Trigonal BaCd2V2O8 from first principles

The starting structure is that of BaNi2V2O8 (R-3), with Ni replaced by Cd.

Method
VASP relaxed the atoms and the lattice in PBE+U, with PBE PAW potentials (O, V_pv, Cd, Ba_sv_GW), a 520 eV cutoff, Gaussian smearing of 0.05 eV, U = 3.25 eV on V d and 5×5×5 k-points along the computed cell's own vectors. r2SCAN was run once at that geometry, with no U, from the same starting spins. The spins are collinear and spin–orbit coupling is left out, so no moment has an orbital part. An atom's moment is the part within a sphere round it, so the atoms' moments needn't add up to the cell's.

Computing times, on virtual CPUs of a shared Intel Xeon server
Method | k-points | Work | Runs | Total CPU time
PBE+U (VASP) | 5×5×5 | 1 cell of 13 atoms, relaxed | 6 | 2.9 h
r2SCAN (VASP) | 5×5×5 | 1 cell of 13 atoms, fixed geometry | 1 | 22 min
A total includes any relaxation, mostly from another method's geometry, and further runs for band edges, spin states, other properties or references, whose cells and meshes can differ.

The PBE+U formation energy is against the pure elements, each relaxed by the same method but with no U on V. It includes the fitted corrections of Wang et al. (2021) that the Materials Project uses: −0.687 eV for each O and −1.700 eV for each V. In a test on known compounds, such values lay typically 0.05 eV per atom from measured enthalpies, and over 0.18 in one case of ten. It doesn't show whether the crystal is stable against other compounds.

Structure
The crystal is trigonal, R-3 (No. 148, hexagonal axes), with a = 5.470 Å, c = 22.129 Å. These and the sites are of the conventional cell, and the computed one has 13 atoms.

Element | Site | Position | Spin moment in PBE+U (μB) | Spin moment in r2SCAN (μB)
O | 6c | 0, 0, 0.3409 | 0.00 | 0.00
O | 18f | 0.0452, 0.3380, 0.1069 | 0.00 | 0.00
V | 6c | 0, 0, 0.4170 | 0.00 | 0.00
Cd | 6c | 0, 0, 0.1817 | 0.00 | 0.00
Ba | 3a | 0, 0, 0 | 0.00 | 0.00

Results
Property | Method and value
Net spin moment of the 13-atom cell | PBE+U gives 0.00 μB, r2SCAN gives 0.01 μB
Formation energy | PBE+U gives −2.328 eV/atom
Volume | PBE+U gives 14.71 Å³ per atom

In PBE+U the state given has no atom with a moment of 0.1 μB or more, and a gap at the computed k-points. Its spins started with sizes of 3 μB on V. The crystal was first relaxed from a start with parallel spins, and two other patterns of signs were then tried at that geometry. Both ended with much the same moments as the first. An order that wasn't tried may lie lower. The relaxation kept the symmetry of the atoms and their starting spins. Any distortions of under 0.02 Å were then averaged out.